Relaxed structures: Ge5SSe2Te2

Films of Ge5SSe2Te2 with (11-20) faces were cut to different thicknesses. Each has the bulk's composition, and bare surfaces. The in-plane lattice was held at the bulk's, and all atoms relaxed.

The (11-20) surface of Ge5SSe2Te2 (R3m), 4.0 Å film, relaxed in PBEsol (Quantum ESPRESSO):
20
Lattice="16.8233 0.0646 0 -0.9732 6.8441 0 0 0 15.0031" pbc="T T F"
Te 1.281 1.445 6.349
Te 4.469 4.208 6.28
Se 8.44 0.054 6.638
Ge 13.504 0.562 6.581
Ge 16.265 3.606 6.603
Ge 9.514 4.604 6.644
Ge 6.612 1.975 6.822
Se 11.338 2.774 6.849
Ge 2.51 6.185 6.92
S 14.217 5.742 7.095
S 14.703 2.32 7.908
Ge 2.997 2.763 8.083
Ge 6.125 5.397 8.181
Se 10.851 6.196 8.154
Ge 16.751 0.184 8.4
Ge 10.001 1.182 8.359
Se 7.954 3.476 8.365
Ge 13.017 3.984 8.422
Te 4.956 0.785 8.723
Te 0.794 4.867 8.654

The (11-20) surface of Ge5SSe2Te2 (R3m), 6.0 Å film, relaxed in PBEsol (Quantum ESPRESSO):
30
Lattice="16.8233 0.0646 0 -0.9732 6.8441 0 0 0 17.0062" pbc="T T F"
Te 1.494 1.335 6.474
Te 4.695 4.037 6.46
Se 11.558 2.64 6.614
Ge 15.772 3.639 6.633
Ge 2.204 6.253 6.55
Se 7.736 6.722 6.642
Ge 13.271 1.038 6.706
Ge 6.464 2.188 6.691
Ge 9.364 5.032 6.737
S 14.39 5.367 6.764
Te 4.989 0.539 8.503
Ge 10.049 1.376 8.503
S 14.747 2.163 8.503
Ge 3.057 2.691 8.503
Se 8.084 3.383 8.503
Ge 12.892 4.154 8.503
Te 0.872 4.675 8.503
Ge 6.178 5.438 8.503
Se 11.05 6.244 8.503
Ge 15.713 6.829 8.503
S 14.39 5.367 10.242
Ge 13.271 1.038 10.3
Ge 6.464 2.188 10.316
Ge 9.364 5.032 10.27
Se 11.558 2.64 10.392
Ge 15.772 3.639 10.373
Se 7.736 6.722 10.364
Te 1.494 1.335 10.533
Te 4.695 4.037 10.546
Ge 2.204 6.253 10.456

The (11-20) surface of Ge5SSe2Te2 (R3m), 8.0 Å film, relaxed in PBEsol (Quantum ESPRESSO):
40
Lattice="16.8233 0.0646 0 -0.9732 6.8441 0 0 0 19.0093" pbc="T T F"
Te 1.368 1.297 6.249
Te 4.643 4.105 6.248
Se 11.542 2.708 6.638
Se 7.678 6.818 6.565
Ge 6.56 2.168 6.721
Ge 9.378 4.928 6.731
Ge 2.366 6.243 6.695
Ge 13.302 0.885 6.756
Ge 15.931 3.576 6.784
S 14.323 5.383 6.78
Ge 2.908 2.769 8.029
Ge 16.567 0.104 8.177
Ge 6.075 5.534 8.16
Ge 9.948 1.467 8.271
S 14.813 2.042 8.349
Ge 12.837 4.184 8.348
Se 8.093 3.385 8.426
Se 11.006 6.122 8.379
Te 5.044 0.66 8.521
Te 0.941 4.775 8.54
Te 1.428 1.353 10.469
Te 4.557 4.082 10.488
Se 11.493 2.7 10.63
Se 7.606 6.807 10.584
Ge 13.323 0.762 10.661
Ge 9.461 4.889 10.738
S 14.326 5.464 10.66
Ge 6.562 2.112 10.849
Ge 16.081 3.526 10.832
Ge 2.422 6.191 10.98
Ge 16.418 0.154 12.226
S 14.809 1.961 12.229
Ge 9.865 1.506 12.278
Ge 2.853 2.82 12.314
Ge 12.816 4.307 12.253
Ge 6.074 5.59 12.288
Se 8.165 3.395 12.444
Se 11.055 6.13 12.371
Te 5.13 0.682 12.761
Te 0.881 4.719 12.76
